Orthorhombic Ca4PSbO from first principles

This crystal was modelled from Ca4PSbO (I4mm; itself made from Ca4Sb2O by substitution) by rearranging the P and Sb atoms into a pattern of space group Amm2.

How was it computed?
We optimised the atoms and lattice with plane-wave PBEsol in VASP, keeping the symmetry. We then ran the hybrid HSE06@PBE (GPAW) on the result. For comparison we relaxed it with the machine-learned potential MACE-MPA-0.

Computing times, on virtual CPUs of a shared server
Method | k-points | One run
PBEsol (VASP) | 4×4×4 | not given
r2SCAN (VASP) | 4×4×4 | not given
HSE06@PBE (GPAW) | 2×2×2 | 5.2 min on 6 CPUs
MACE-MPA-0 | n/a | under 1 s on 1 CPU
One run is the wall time to compute the 14-atom cell from scratch, at fixed geometry with those k-points, plus any analysis of its bands, orbitals and charges, which differs between methods.

The formation energy's elemental references include orthorhombic P.

What does the calculation predict?
Band gap (eV): PBEsol gives 0.96, HSE06@PBE gives 1.92
Formation energy (eV/atom): PBEsol gives −1.685, MACE-MPA-0 gives −1.674
Volume per atom (Å³): PBEsol gives 23.16, MACE-MPA-0 gives 24.34
Bulk modulus (GPa): MACE-MPA-0 gives 49

In PBEsol the gap is indirect; the valence edge is mainly Sb p and P p; the conduction edge is mainly Ca d.

What is known of its stability?
At 0 K, MACE-MPA-0 finds a vibration that is very soft or unstable. In PBEsol another ordering, of space group I4mm, lies 16 meV/atom lower.

Where are the atoms?
data_Ca4PSbO
_symmetry_space_group_name_H-M 'Cmcm'
_symmetry_Int_Tables_number 63
_cell_length_a 6.417
_cell_length_b 15.656
_cell_length_c 6.455
_cell_angle_alpha 90
_cell_angle_beta 90
_cell_angle_gamma 90
loop_
_atom_site_label
_atom_site_fract_x
_atom_site_fract_y
_atom_site_fract_z
O1 0 0.257 0.25
P1 0 0.118 0.75
Sb1 0 0.6071 0.25
Ca1 0 0.0689 0.25
Ca2 0 0.4113 0.25
Ca3 0.25 0.25 0